Relaxed structures: Ta3SbO10

One point defect at a time was put into Ta3SbO10: O vacancy (site 6 of 10); O vacancy (site 8 of 10); O interstitial. The perfect cell has 28 atoms. Its lattice was held, and the atoms relaxed.

Ta3SbO10 (Pm), relaxed in PBEsol (VASP):
{"group": "Pm", "cell": {"a": 5.287, "b": 3.537, "c": 12.418, "beta": 90.22}, "sites": [["O", "1a", 0.25, 0, 0.6244], ["O", "1a", 0.2691, 0, 0.13], ["O", "1a", 0.7491, 0, 0.3709], ["O", "1a", 0.7496, 0, 0.875], ["O", "1b", 0.0178, 0.5, 0.9995], ["O", "1b", 0.1838, 0.5, 0.7837], ["O", "1b", 0.2925, 0.5, 0.2921], ["O", "1b", 0.5089, 0.5, 0.4989], ["O", "1b", 0.6857, 0.5, 0.7157], ["O", "1b", 0.7906, 0.5, 0.2087], ["Sb", "1b", 0.1184, 0.5, 0.1489], ["Ta", "1b", 0.384, 0.5, 0.6441], ["Ta", "1b", 0.6157, 0.5, 0.3515], ["Ta", "1b", 0.8848, 0.5, 0.8566]]}

A neutral O vacancy (site 6 of 10) in Ta3SbO10 (Pm), 28-atom cell, relaxed in PBEsol (VASP):
27
Lattice="-5.2872 3.5367 -0.0104 5.2872 3.5367 0.0104 -0.0229 -3.5367 -12.4177" pbc="T T T"
O -0.313 1.768 -12.119
O -1.611 -0.114 -10.755
O 3.676 0.114 -10.745
Sb -0.679 -1.768 -10.597
Sb -1.056 1.768 -10.265
O 1.078 -1.768 -9.848
O 0.71 1.768 -9.464
O 3.602 1.768 -8.684
Ta -3.162 1.768 -8.146
Ta 1.932 1.768 -7.937
O 1.389 -0.125 -7.68
O 1.389 3.662 -7.68
O -1.861 1.768 -6.766
O 2.362 1.768 -6.083
O -1.152 -0.101 -4.788
O -1.152 3.638 -4.788
Ta -1.738 1.768 -4.737
Ta 3.329 1.768 -4.412
O -3.415 1.768 -4.235
O 1.771 1.768 -3.405
O -0.925 1.768 -2.843
O -1.009 5.305 -2.588
Ta 0.599 1.768 -1.845
O -4.065 3.448 -1.592
O 1.223 3.625 -1.582
Ta 0.383 5.305 -1.426
O -0.067 1.768 -0.047

A neutral O vacancy (site 8 of 10) in Ta3SbO10 (Pm), 28-atom cell, relaxed in PBEsol (VASP):
27
Lattice="-5.2872 3.5367 -0.0104 5.2872 3.5367 0.0104 -0.0229 -3.5367 -12.4177" pbc="T T T"
O 0.147 1.768 -12.358
O 3.86 -0.072 -10.909
O -1.427 0.072 -10.92
Sb -0.851 -1.768 -10.717
Sb -0.418 1.768 -10.412
O 0.724 -1.768 -9.665
O 3.206 1.768 -9.115
O -1.907 1.768 -8.817
Ta -3.518 1.768 -8.03
O 1.114 0.09 -7.761
Ta 1.976 1.768 -7.779
O 1.114 3.447 -7.761
O -2.852 1.768 -6.199
O 2.934 1.768 -6.234
O -1.244 0.016 -4.687
O -1.244 3.52 -4.687
Ta -2.001 1.768 -4.473
Ta 3.449 1.768 -4.296
O 1.786 1.768 -3.587
O -3.535 1.768 -3.505
O -0.852 1.768 -2.764
O -0.877 5.305 -2.602
Ta 0.7 1.768 -1.808
Ta 0.747 5.305 -1.702
O 1.452 3.517 -1.576
O -3.835 3.556 -1.586
O -0.063 1.768 -0.075

A neutral O interstitial in Ta3SbO10 (Pm), 28-atom cell, relaxed in PBEsol (VASP):
29
Lattice="-5.2872 3.5367 -0.0104 5.2872 3.5367 0.0104 -0.0229 -3.5367 -12.4177" pbc="T T T"
O -1.235 -0.033 -11.124
Sb -0.653 -1.803 -10.589
O 3.758 -0.005 -10.572
Sb -0.664 1.768 -10.603
O 1.094 -1.825 -9.851
O 1.049 1.855 -9.796
O -1.652 1.494 -8.942
O 3.728 1.945 -8.806
Ta -3.309 1.74 -8.105
Ta 2.03 1.804 -8.062
O 1.391 0.011 -7.902
O 1.272 3.547 -7.727
O -1.998 1.896 -6.542
O 2.576 1.747 -6.22
O -3.356 1.881 -5.92
O -1.316 0.008 -4.738
O -1.399 3.55 -4.565
Ta -2.006 1.746 -4.374
Ta 3.223 1.797 -4.409
O 1.648 1.883 -3.496
O -3.549 1.588 -3.388
O -0.974 1.713 -2.68
O -0.951 5.39 -2.717
Ta 0.61 5.321 -1.766
Ta 0.604 1.732 -1.748
O -3.876 3.531 -1.637
O 1.175 3.513 -1.365
O -0.104 1.471 -0.004
O -0.117 5.551 -0.011
